Relaxed structures: CaGa2O4

In CaGa2O4, one Ca atom in 4 was replaced by Na or Cd. All runs used one cell of 28 atoms, in which the atoms and the lattice relaxed.

CaGa2O4 (Fd-3m), relaxed in r2SCAN+D3(BJ)-ATM:
{"group": "Fd-3m", "origin": 2, "cell": {"a": 8.671}, "sites": [["Ca", "8b", 0.125, 0.125, 0.625], ["Ga", "16c", 0, 0, 0], ["O", "32e", 0.0185, 0.0185, 0.2315]]}

Na substituting for Ca in CaGa2O4 (Fd-3m), 1 in 4, spin-polarized, relaxed in r2SCAN:
{"group": "P-4m2", "cell": {"a": 6.138, "c": 8.648}, "sites": [["Ca", "1c", 0.5, 0.5, 0.5], ["Ca", "2g", 0, 0.5, 0.7536], ["Ga", "4j", 0, 0.2495, 0.374], ["Ga", "4k", 0.2517, 0.5, 0.1234], ["Na", "1a", 0, 0, 0], ["O", "4j", 0, 0.2131, 0.6069], ["O", "4j", 0, 0.291, 0.1412], ["O", "4k", 0.2124, 0.5, 0.3563], ["O", "4k", 0.2897, 0.5, 0.8924]]}

Na substituting for Ca in CaGa2O4 (Fd-3m), 1 in 4, spin-polarized, relaxed in PBEsol:
{"group": "P-4m2", "cell": {"a": 6.141, "c": 8.659}, "sites": [["Ca", "1c", 0.5, 0.5, 0.5], ["Ca", "2g", 0, 0.5, 0.7533], ["Ga", "4j", 0, 0.2496, 0.3737], ["Ga", "4k", 0.251, 0.5, 0.1237], ["Na", "1a", 0, 0, 0], ["O", "4j", 0, 0.2141, 0.6069], ["O", "4j", 0, 0.2901, 0.1421], ["O", "4k", 0.2136, 0.5, 0.3571], ["O", "4k", 0.2887, 0.5, 0.8921]]}

Na substituting for Ca in CaGa2O4 (Fd-3m), 1 in 4, spin-polarized, relaxed in r2SCAN+D3(BJ)-ATM:
{"group": "P-4m2", "cell": {"a": 6.126, "c": 8.627}, "sites": [["Ca", "1c", 0.5, 0.5, 0.5], ["Ca", "2g", 0, 0.5, 0.7536], ["Ga", "4j", 0, 0.2495, 0.3739], ["Ga", "4k", 0.2518, 0.5, 0.1235], ["Na", "1a", 0, 0, 0], ["O", "4j", 0, 0.2132, 0.6071], ["O", "4j", 0, 0.2908, 0.1409], ["O", "4k", 0.2125, 0.5, 0.3564], ["O", "4k", 0.2897, 0.5, 0.8922]]}

Cd substituting for Ca in CaGa2O4 (Fd-3m), 1 in 4, relaxed in r2SCAN:
{"group": "P-4m2", "cell": {"a": 6.129, "c": 8.675}, "sites": [["Ca", "1c", 0.5, 0.5, 0.5], ["Ca", "2g", 0, 0.5, 0.7525], ["Cd", "1a", 0, 0, 0], ["Ga", "4j", 0, 0.2489, 0.3745], ["Ga", "4k", 0.2508, 0.5, 0.1236], ["O", "4j", 0, 0.2138, 0.6062], ["O", "4j", 0, 0.2856, 0.1415], ["O", "4k", 0.2126, 0.5, 0.3547], ["O", "4k", 0.2879, 0.5, 0.8936]]}

Cd substituting for Ca in CaGa2O4 (Fd-3m), 1 in 4, relaxed in PBEsol:
{"group": "P-4m2", "cell": {"a": 6.131, "c": 8.679}, "sites": [["Ca", "1c", 0.5, 0.5, 0.5], ["Ca", "2g", 0, 0.5, 0.7527], ["Cd", "1a", 0, 0, 0], ["Ga", "4j", 0, 0.2488, 0.3746], ["Ga", "4k", 0.251, 0.5, 0.1235], ["O", "4j", 0, 0.2148, 0.6066], ["O", "4j", 0, 0.2849, 0.1412], ["O", "4k", 0.2135, 0.5, 0.3551], ["O", "4k", 0.2871, 0.5, 0.8932]]}

Cd substituting for Ca in CaGa2O4 (Fd-3m), 1 in 4, relaxed in r2SCAN+D3(BJ)-ATM:
{"group": "P-4m2", "cell": {"a": 6.116, "c": 8.657}, "sites": [["Ca", "1c", 0.5, 0.5, 0.5], ["Ca", "2g", 0, 0.5, 0.7525], ["Cd", "1a", 0, 0, 0], ["Ga", "4j", 0, 0.2489, 0.3745], ["Ga", "4k", 0.2508, 0.5, 0.1236], ["O", "4j", 0, 0.2139, 0.6063], ["O", "4j", 0, 0.2856, 0.1415], ["O", "4k", 0.2127, 0.5, 0.3548], ["O", "4k", 0.2878, 0.5, 0.8935]]}
